Crystal record: Pb5Te2I6 (C2/m)

This crystal was derived from Pb5S2I6 (C2/m) by replacing S by Te.

How was it computed?
We optimised the atoms and lattice with plane-wave r2SCAN+rVV10 in VASP, keeping the symmetry. We then ran the hybrid HSE06 (VASP) on the result. For comparison we relaxed it with rev-vdW-DF2 (Quantum ESPRESSO).

Computing times, on virtual CPUs of a shared Intel Xeon server
Method | k-points | One run
r2SCAN+rVV10 (VASP) | 6×6×2 | not given
rev-vdW-DF2 (Quantum ESPRESSO) | 6×6×2 | 6.1 min on 8 CPUs
SCAN (VASP) | 6×6×2 | not given
TASK (GPAW) | 6×6×2 | not given
HSE06 (VASP) | 4×4×1 | not given
HSEsol (VASP) | 4×4×1 | not given
One run is the wall time to compute the 13-atom cell from scratch, at fixed geometry with those k-points, plus any analysis of its bands, orbitals and charges, which differs between methods.

An atom moved by 0.9 Å as the cell relaxed, so its bonds may not be those that it was built with. Spin-orbit coupling is left out of the properties listed below, though the crystal holds I, Pb and Te. The formation energy's elemental references include the I2 molecule.

Where are the atoms?
data_Pb5Te2I6
_symmetry_space_group_name_H-M 'C2/m'
_symmetry_Int_Tables_number 12
_cell_length_a 14.18
_cell_length_b 4.561
_cell_length_c 15.742
_cell_angle_alpha 90
_cell_angle_beta 92.72
_cell_angle_gamma 90
loop_
_atom_site_label
_atom_site_fract_x
_atom_site_fract_y
_atom_site_fract_z
Te1 0.3277 0 0.602
I1 0.0995 0 0.1893
I2 0.3559 0 0.0559
I3 0.3966 0 0.3129
Pb1 0 0 0
Pb2 0.1304 0 0.5238
Pb3 0.7595 0 0.2177

What does the calculation predict?
Band gap (eV): r2SCAN+rVV10 gives 1.12, HSE06 gives 1.46, rev-vdW-DF2 gives 0.92
Formation energy (eV/atom): r2SCAN+rVV10 gives −0.793, rev-vdW-DF2 gives −0.711
Volume per atom (Å³): r2SCAN+rVV10 gives 39.11, rev-vdW-DF2 gives 39.15
Harmonic-mean electron mass (m_e): r2SCAN+rVV10 gives 0.465, rev-vdW-DF2 gives 0.488
Harmonic-mean hole mass (m_e): r2SCAN+rVV10 gives 1.20, rev-vdW-DF2 gives 1.22

In r2SCAN+rVV10 the gap is indirect; the valence edge is mainly Te p and I p; the conduction edge is mainly Pb p.